Os4GeSn3 (R3)

This crystal was derived from Ru4GeSi3 (R3; itself made from RuSi by substitution) by replacing Si by Sn, then replacing Ru by Os.

The geometry is from PBEsol (Quantum ESPRESSO, 60 Ry cutoff) under symmetry constraints. Single-point runs followed with the hybrid HSE06 (VASP) and SCAN (VASP). Values from the machine-learned potential MACE-MPA-0 follow a separate relaxation.

Computing times, on virtual CPUs of a shared server
Method | k-points | One run
PBEsol (Quantum ESPRESSO) | 5×5×5 | 3.1 min on 4 CPUs
SCAN (VASP) | 5×5×5 | not given
HSE06 (VASP) | 3×3×3 | not given
MACE-MPA-0 | n/a | under 1 s on 1 CPU
One run is the wall time to compute the 8-atom cell from scratch, at fixed geometry with those k-points, plus any analysis of its bands, orbitals and charges, which differs between methods.

The HSE06 k-mesh misses a band edge, which was reached by a step of 0.25 eV along the PBEsol bands. Spin-orbit coupling is left out of the properties listed below, though the crystal holds Os.

The crystal is trigonal (R3). Its primitive cell in POSCAR format:
Os4GeSn3
1.0
-3.6465 -2.1053 -2.877
0 4.2106 -2.877
3.6465 -2.1053 -2.877
Sn Ge Os
3 1 4
Direct
0.6601 0.8337 0.1574
0.8337 0.1574 0.6601
0.1574 0.6601 0.8337
0.3352 0.3352 0.3352
0.3621 0.1451 0.8787
0.6278 0.6278 0.6278
0.1451 0.8787 0.3621
0.8787 0.3621 0.1451

Band gap (eV): PBEsol gives 0.07, HSE06 gives 0.47, SCAN gives 0.18
Formation energy (eV/atom): PBEsol gives 0.372, MACE-MPA-0 gives 0.307
Volume per atom (Å³): PBEsol gives 16.57, MACE-MPA-0 gives 16.81
Bulk modulus (GPa): MACE-MPA-0 gives 176

Local-orbital PBE in the program CP2K disagrees on the formation energy, giving 0.568 eV/atom.

At 0 K, MACE-MPA-0 finds no imaginary vibration in a supercell of 64 atoms. In PBEsol it is unstable against its elements.